Triclinic RbCrAsO4 from first principles

The starting structure is that of KNiAsO4 (R-3), with Ni replaced by Cr, and K replaced by Rb.

VASP relaxed the atoms and the lattice in PBE+U, with PBE PAW potentials (O, Cr_pv, As, Rb_sv), a 520 eV cutoff, Gaussian smearing of 0.05 eV, U = 3.7 eV on Cr d and 5×5×5 k-points along the computed cell's own vectors. r2SCAN was run once at that geometry, with no U, from the same starting spins. Its potential for Cr has the 3p shell in the core. The spins are collinear and spin–orbit coupling is left out, so no moment has an orbital part. An atom's moment is the part within a sphere round it, so the atoms' moments needn't add up to the cell's. In a test, such moments on V to Ni lay typically 0.2 to 0.4 μB from measured ordered moments. In a test, a search of spin orders like the one below ended with antiparallel spins for three in four known antiferromagnets, and with parallel ones for seven in eight ferromagnets.

Computing times, on virtual CPUs of a shared server
Method | k-points | Work | Runs | Total CPU time
PBE+U (VASP) | 5×5×5 | 1 cell of 14 atoms, relaxed | 31 | 15 h
r2SCAN (VASP) | 5×5×5 | 1 cell of 14 atoms, fixed geometry | 1 | 55 min
A total includes any relaxation, mostly from another method's geometry, and further runs for band edges, spin states, other properties or references, whose cells and meshes can differ.

The PBE+U formation energy is against the pure elements, each relaxed by the same method but with no U on Cr. It includes the fitted corrections of Wang et al. (2021) that the Materials Project uses: −0.687 eV for each O and −1.999 eV for each Cr. In a test on known compounds, such values lay typically 0.05 eV per atom from measured enthalpies, and over 0.18 in one case of ten. It doesn't show whether the crystal is stable against other compounds.

Property | Method and value
Net spin moment of the 14-atom cell | PBE+U gives 8.00 μB, r2SCAN gives 8.00 μB
Formation energy | PBE+U gives −1.971 eV/atom
Volume | PBE+U gives 17.59 Å³ per atom

In PBE+U the state given has parallel spins, and a gap at the computed k-points. Its spins started with sizes of 4 μB on Cr. The crystal was first relaxed from a start with parallel spins, and two other patterns of signs were then tried at that geometry. The first state was taken further. The nearest other had antiparallel spins that cancel, and lay within 1 meV per atom of Cr of it, above or below. So small a difference leaves the true order open. While the symmetry was kept, the lowest of these states had partly filled d levels and no gap. So it was relaxed again with no symmetry, which lets the d orbitals fill otherwise. That lowered it by 76 meV per atom, and gave the structure and values here. The orders weren't compared again. Any distortions of under 0.02 Å were then averaged out. The crystal started in the space group R-3 and ended in P-1. That change may belong to this one state at 0 K, and need not be seen in a sample.

The crystal is triclinic, P-1 (No. 2), with a = 5.175 Å, b = 5.249 Å, c = 10.369 Å, α = 77.6°, β = 89.7°, γ = 64.2°. These and the sites are of the conventional cell, and the computed one has 14 atoms.

Element | Site | Position | Spin moment in PBE+U (μB) | Spin moment in r2SCAN (μB)
O | 2i | 0.1461, 0.2338, 0.3511 | 0.01 | 0.01
O | 2i | 0.0774, 0.6938, 0.1373 | 0.00 | 0.01
O | 2i | 0.3775, 0.0954, 0.1149 | 0.00 | 0.00
O | 2i | 0.7630, 0.3734, 0.1298 | 0.00 | 0.01
Cr | 2i | 0.3293, 0.8149, 0.0083 | 3.74 | 3.72
As | 2i | 0.0923, 0.3495, 0.1827 | 0.02 | 0.03
Rb | 2i | 0.2072, 0.1029, 0.6338 | 0.00 | 0.00